Relaxed structures: Co2Cu2Al

A uniaxial stress strained Co2Cu2Al along [100]. Positive strain is tensile. Indices refer to the conventional cell of the ordered crystal (Imm2). The atoms and the rest of the lattice relaxed, so that the only stress is the imposed one.

Co2Cu2Al (Imm2), -0.5% uniaxial strain along [100], spin-polarized, relaxed in PBEsol (Quantum ESPRESSO) (doubtful):
{"group": "Imm2", "cell": {"a": 2.624, "b": 3.322, "c": 12.985}, "sites": [["Al", "2a", 0, 0, 0.1962], ["Co", "2a", 0, 0, 0.0037], ["Co", "2a", 0, 0, 0.594], ["Cu", "2a", 0, 0, 0.4027], ["Cu", "2a", 0, 0, 0.8034]]}

Co2Cu2Al (Imm2), -1% uniaxial strain along [100], spin-polarized, relaxed in PBEsol (Quantum ESPRESSO) (doubtful):
{"group": "Imm2", "cell": {"a": 2.611, "b": 3.338, "c": 12.962}, "sites": [["Al", "2a", 0, 0, 0.1961], ["Co", "2a", 0, 0, 0.0037], ["Co", "2a", 0, 0, 0.5941], ["Cu", "2a", 0, 0, 0.4027], ["Cu", "2a", 0, 0, 0.8033]]}

Co2Cu2Al (Imm2), -1.5% uniaxial strain along [100], spin-polarized, relaxed in PBEsol (Quantum ESPRESSO) (doubtful):
{"group": "Imm2", "cell": {"a": 2.598, "b": 3.355, "c": 12.943}, "sites": [["Al", "2a", 0, 0, 0.1961], ["Co", "2a", 0, 0, 0.0038], ["Co", "2a", 0, 0, 0.5941], ["Cu", "2a", 0, 0, 0.4027], ["Cu", "2a", 0, 0, 0.8033]]}

Co2Cu2Al (Imm2), -1.5% uniaxial strain along [100], other dimensions held, spin-polarized, relaxed in PBEsol (Quantum ESPRESSO) (doubtful):
{"group": "Imm2", "cell": {"a": 2.598, "b": 3.305, "c": 13.005}, "sites": [["Al", "2a", 0, 0, 0.1961], ["Co", "2a", 0, 0, 0.0037], ["Co", "2a", 0, 0, 0.5941], ["Cu", "2a", 0, 0, 0.4028], ["Cu", "2a", 0, 0, 0.8033]]}
